Relaxed structures: Au9CuIn2

One point defect at a time was put into Au9CuIn2: In vacancy; In-on-Au antisite (site 4 of 4); Au interstitial. The perfect cell has 24 atoms. Its lattice was held, and the atoms relaxed.

Au9CuIn2 (P4/mmm), relaxed in r2SCAN:
{"group": "P4/mmm", "cell": {"a": 4.18, "c": 12.12}, "sites": [["Au", "1c", 0.5, 0.5, 0], ["Au", "2e", 0, 0.5, 0.5], ["Au", "2h", 0.5, 0.5, 0.3277], ["Au", "4i", 0, 0.5, 0.1554], ["Cu", "1a", 0, 0, 0], ["In", "2g", 0, 0, 0.3265]]}

Au9CuIn2 (P4/mmm), relaxed in PBEsol:
{"group": "P4/mmm", "cell": {"a": 4.142, "c": 12.024}, "sites": [["Au", "1c", 0.5, 0.5, 0], ["Au", "2e", 0, 0.5, 0.5], ["Au", "2h", 0.5, 0.5, 0.3274], ["Au", "4i", 0, 0.5, 0.1555], ["Cu", "1a", 0, 0, 0], ["In", "2g", 0, 0, 0.3266]]}

A neutral In vacancy in Au9CuIn2 (P4/mmm), 24-atom cell, relaxed in r2SCAN:
{"group": "I4mm", "cell": {"a": 5.911, "c": 24.241}, "sites": [["Au", "4b", 0, 0.5, 0.1654], ["Au", "4b", 0, 0.5, 0.3368], ["Au", "4b", 0, 0.5, 0.4977], ["Au", "8c", 0.2445, 0.2445, 0.9194], ["Au", "8c", 0.2453, 0.2453, 0.7535], ["Au", "8c", 0.2496, 0.2496, 0.577], ["Cu", "2a", 0, 0, 0.4981], ["Cu", "2a", 0, 0, 0.9979], ["In", "2a", 0, 0, 0.1645], ["In", "2a", 0, 0, 0.3377], ["In", "2a", 0, 0, 0.6652]]}

A neutral In vacancy in Au9CuIn2 (P4/mmm), 24-atom cell, relaxed in PBEsol:
{"group": "I4mm", "cell": {"a": 5.858, "c": 24.048}, "sites": [["Au", "4b", 0, 0.5, 0.1654], ["Au", "4b", 0, 0.5, 0.3367], ["Au", "4b", 0, 0.5, 0.4978], ["Au", "8c", 0.2446, 0.2446, 0.9193], ["Au", "8c", 0.2453, 0.2453, 0.7534], ["Au", "8c", 0.2497, 0.2497, 0.5772], ["Cu", "2a", 0, 0, 0.4978], ["Cu", "2a", 0, 0, 0.9982], ["In", "2a", 0, 0, 0.1649], ["In", "2a", 0, 0, 0.3376], ["In", "2a", 0, 0, 0.6648]]}

A neutral In-on-Au antisite (site 4 of 4) in Au9CuIn2 (P4/mmm), 24-atom cell, relaxed in r2SCAN:
24
Lattice="-4.18 4.18 0 4.18 4.18 0 0 -4.18 -12.1205" pbc="T T T"
In 0 -2.09 -10.385
Au -2.09 0 -10.229
Au 2.09 0 -10.229
Au 0 2.09 -10.163
Au -2.224 2.09 -8.152
Au 2.224 2.09 -8.152
In 0 0.103 -8.092
In 0 4.077 -8.092
Au -2.09 0 -6.061
Au 2.09 0 -6.061
Au 0 2.09 -6.024
Au 0 6.27 -6.002
In 0 0.016 -3.951
Au -2.083 2.09 -3.972
Au 2.083 2.09 -3.972
In 0 4.164 -3.951
Au 0 6.27 -1.966
Au 0 2.09 -1.868
Au -2.09 4.18 -1.888
Au 2.09 4.18 -1.888
Cu 0 4.28 -0.035
Au -2.032 6.27 -0.019
Au 2.032 6.27 -0.019
Cu 0 8.26 -0.035

A neutral In-on-Au antisite (site 4 of 4) in Au9CuIn2 (P4/mmm), 24-atom cell, relaxed in PBEsol:
24
Lattice="-4.1421 4.1421 0 4.1421 4.1421 0 0 -4.1421 -12.0242" pbc="T T T"
In 0 -2.071 -10.301
Au -2.071 0 -10.146
Au 2.071 0 -10.146
Au 0 2.071 -10.082
Au -2.173 2.071 -8.083
Au 2.173 2.071 -8.083
In 0 0.086 -8.03
In 0 4.056 -8.03
Au 0 2.071 -5.973
Au -2.071 4.142 -6.008
Au 2.071 4.142 -6.008
Au 0 6.213 -5.971
In 0 0.015 -3.921
Au -2.064 2.071 -3.939
Au 2.064 2.071 -3.939
In 0 4.127 -3.921
Au 0 6.213 -1.958
Au -2.071 4.142 -1.874
Au 2.071 4.142 -1.874
Au 0 2.071 -1.848
Cu 0 4.232 -0.036
Au -2.005 6.213 -0.019
Au 2.005 6.213 -0.019
Cu 0 8.194 -0.036

A neutral Au interstitial in Au9CuIn2 (P4/mmm), 24-atom cell, relaxed in r2SCAN:
25
Lattice="-4.18 4.18 0 4.18 4.18 0 0 -4.18 -12.1205" pbc="T T T"
Au 0 4.113 -12.095
Cu 0 1.435 -11.525
Au -1.911 0.163 -10.277
Au 1.911 0.163 -10.277
Au 0 -2.013 -10.167
Au 0 2.752 -9.579
In 0 0.248 -8.206
Au -2.202 2.332 -8.057
Au 2.202 2.332 -8.057
In 0 4.611 -7.855
Au -2.033 0.193 -6.059
Au 2.033 0.193 -6.059
Au 0 2.278 -6.103
Au 0 -1.857 -5.964
Au -2.109 2.188 -4.059
Au 2.109 2.188 -4.059
In 0 0.027 -4.027
In 0 4.256 -4.032
Au 0 1.971 -2.234
Au -2.091 4.198 -2.027
Au 2.091 4.198 -2.027
Au 0 6.214 -1.971
Cu 0 3.72 -0.497
Au -1.913 2.129 -0.117
Au 1.913 2.129 -0.117

A neutral Au interstitial in Au9CuIn2 (P4/mmm), 24-atom cell, relaxed in PBEsol:
25
Lattice="-4.1421 4.1421 0 4.1421 4.1421 0 0 -4.1421 -12.0242" pbc="T T T"
Au 0 4.086 -11.995
Cu 0 1.411 -11.442
Au -1.914 0.176 -10.18
Au 1.914 0.176 -10.18
Au 0 -1.969 -10.092
Au 0 2.704 -9.511
In 0 0.233 -8.13
Au -2.176 2.303 -7.99
Au 2.176 2.303 -7.99
In 0 4.562 -7.814
Au 0 2.245 -6.058
Au -2.027 0.18 -6.005
Au 2.027 0.18 -6.005
Au 0 -1.852 -5.925
In 0 0.028 -4.008
Au -2.09 2.169 -4.025
Au 2.09 2.169 -4.025
In 0 4.215 -3.993
Au 0 1.946 -2.215
Au -2.076 4.17 -2.007
Au 2.076 4.17 -2.007
Au 0 6.176 -1.962
Cu 0 3.683 -0.504
Au -1.902 2.122 -0.113
Au 1.902 2.122 -0.113
